Relaxed structures: PtPdGeSi

Films of PtPdGeSi with (100) faces were cut to different thicknesses. Each has the bulk's composition, and bare surfaces. Indices refer to the conventional cell of the ordered crystal (Pmn21). The in-plane lattice was held at the bulk's, and all atoms relaxed.

PtPdGeSi (Pmn21), relaxed in r2SCAN (VASP):
{"group": "Pmn2_1", "cell": {"a": 3.589, "b": 5.724, "c": 6.092}, "sites": [["Ge", "2a", 0, 0.4377, 0.0816], ["Pd", "2a", 0, 0.7577, 0.8078], ["Pt", "2a", 0, 0.2349, 0.6932], ["Si", "2a", 0, 0.9304, 0.4175]]}

The (100) surface of PtPdGeSi (Pmn21), 3.6 Å film, relaxed in r2SCAN (VASP):
8
Lattice="5.7242 0 0 0 6.0921 0 0 0 14.7892" pbc="T T F"
Ge 2.862 0 5.962
Si 0 3.046 6.248
Pd 1.454 1.523 7.395
Pt 4.308 1.523 7.395
Pt 1.416 4.569 7.395
Pd 4.271 4.569 7.395
Si 0 0 8.541
Ge 2.862 3.046 8.827

The (100) surface of PtPdGeSi (Pmn21), 5.4 Å film, relaxed in r2SCAN (VASP):
12
Lattice="5.7242 0 0 0 6.0921 0 0 0 16.5783" pbc="T T F"
Ge 3.258 5.701 6.497
Pd 1.358 1.202 6.642
Si 0.38 3.393 6.647
Pt 4.311 1.855 6.714
Si 5.391 0.469 8.289
Ge 2.533 2.585 8.289
Pd 4.334 4.298 8.289
Pt 1.382 4.899 8.289
Pd 1.358 1.202 9.937
Pt 4.311 1.855 9.864
Si 0.38 3.393 9.932
Ge 3.258 5.701 10.082

The (100) surface of PtPdGeSi (Pmn21), 7.2 Å film, relaxed in r2SCAN (VASP):
16
Lattice="5.7242 0 0 0 6.0921 0 0 0 18.3675" pbc="T T F"
Ge 3.296 5.668 6.435
Si 0.397 3.386 6.642
Pd 1.377 1.211 6.67
Pt 4.316 1.857 6.718
Pt 1.376 4.9 8.198
Si 5.358 0.487 8.284
Ge 2.563 2.584 8.306
Pd 4.352 4.275 8.325
Pd 1.372 1.229 10.042
Si 0.366 3.533 10.084
Ge 3.161 5.63 10.061
Pt 4.348 1.854 10.17
Pt 1.408 4.903 11.65
Si 5.327 0.34 11.726
Pd 4.347 4.257 11.698
Ge 2.428 2.622 11.932
